Relaxed structures: PbBi4Te7

Biaxial strain was applied to PbBi4Te7 in the (0001) plane. Positive strain is tensile. Indices refer to the conventional cell of the ordered crystal (P-3m1). The atoms and the rest of the lattice relaxed, so that the only stress is the imposed one.

PbBi4Te7 (P-3m1), -1.5% biaxial strain in the (0001) plane, relaxed in PBE+D3(BJ) (GPAW):
{"group": "P-3m1", "cell": {"a": 4.343, "c": 24.199}, "sites": [["Bi", "2d", "1/3", "2/3", 0.584], ["Bi", "2d", "1/3", "2/3", 0.8342], ["Pb", "1a", 0, 0, 0], ["Te", "1b", 0, 0, 0.5], ["Te", "2c", 0, 0, 0.2378], ["Te", "2d", "1/3", "2/3", 0.0816], ["Te", "2d", "1/3", "2/3", 0.3436]]}

PbBi4Te7 (P-3m1), -0.75% biaxial strain in the (0001) plane, relaxed in PBE+D3(BJ) (GPAW):
{"group": "P-3m1", "cell": {"a": 4.376, "c": 24.01}, "sites": [["Bi", "2d", "1/3", "2/3", 0.5841], ["Bi", "2d", "1/3", "2/3", 0.8341], ["Pb", "1a", 0, 0, 0], ["Te", "1b", 0, 0, 0.5], ["Te", "2c", 0, 0, 0.2377], ["Te", "2d", "1/3", "2/3", 0.0816], ["Te", "2d", "1/3", "2/3", 0.3437]]}

PbBi4Te7 (P-3m1), +0.75% biaxial strain in the (0001) plane, relaxed in PBE+D3(BJ) (GPAW):
{"group": "P-3m1", "cell": {"a": 4.442, "c": 23.624}, "sites": [["Bi", "2d", "1/3", "2/3", 0.5842], ["Bi", "2d", "1/3", "2/3", 0.8338], ["Pb", "1a", 0, 0, 0], ["Te", "1b", 0, 0, 0.5], ["Te", "2c", 0, 0, 0.2378], ["Te", "2d", "1/3", "2/3", 0.0817], ["Te", "2d", "1/3", "2/3", 0.3437]]}

PbBi4Te7 (P-3m1), +1.5% biaxial strain in the (0001) plane, relaxed in PBE+D3(BJ) (GPAW):
{"group": "P-3m1", "cell": {"a": 4.475, "c": 23.428}, "sites": [["Bi", "2d", "1/3", "2/3", 0.5843], ["Bi", "2d", "1/3", "2/3", 0.8336], ["Pb", "1a", 0, 0, 0], ["Te", "1b", 0, 0, 0.5], ["Te", "2c", 0, 0, 0.2379], ["Te", "2d", "1/3", "2/3", 0.0817], ["Te", "2d", "1/3", "2/3", 0.3437]]}

PbBi4Te7 (P-3m1), +1.5% biaxial strain in the (0001) plane, other dimensions held, relaxed in PBE+D3(BJ) (GPAW):
{"group": "P-3m1", "cell": {"a": 4.475, "c": 23.818}, "sites": [["Bi", "2d", "1/3", "2/3", 0.5838], ["Bi", "2d", "1/3", "2/3", 0.8346], ["Pb", "1a", 0, 0, 0], ["Te", "1b", 0, 0, 0.5], ["Te", "2c", 0, 0, 0.2361], ["Te", "2d", "1/3", "2/3", 0.0813], ["Te", "2d", "1/3", "2/3", 0.345]]}
